Relaxed structures: LaPtBi

In LaPtBi, every La atom was replaced by Y, Dy, Er or Lu. Each began in the structure of LaPtBi, and the atoms and the lattice relaxed within its symmetry.

DyPtBi (F-43m), spin-polarized, not the ground state, relaxed in PBE (VASP):
{"group": "F-43m", "cell": {"a": 6.779}, "sites": [["Bi", "4a", 0, 0, 0], ["Dy", "4b", 0, 0, 0.5], ["Pt", "4c", 0.25, 0.25, 0.25]]}

ErPtBi (F-43m), spin-polarized, relaxed in PBE (VASP):
{"group": "F-43m", "cell": {"a": 6.779}, "sites": [["Bi", "4a", 0, 0, 0], ["Er", "4b", 0, 0, 0.5], ["Pt", "4c", 0.25, 0.25, 0.25]]}

LuPtBi (F-43m), relaxed in PBE (VASP):
{"group": "F-43m", "cell": {"a": 6.682}, "sites": [["Bi", "4a", 0, 0, 0], ["Lu", "4b", 0, 0, 0.5], ["Pt", "4c", 0.25, 0.25, 0.25]]}

LuPtBi (F-43m), held on the lattice of LaPtBi, relaxed in PBE (VASP):
{"group": "F-43m", "cell": {"a": 6.968}, "sites": [["Bi", "4a", 0, 0, 0], ["Lu", "4b", 0, 0, 0.5], ["Pt", "4c", 0.25, 0.25, 0.25]]}
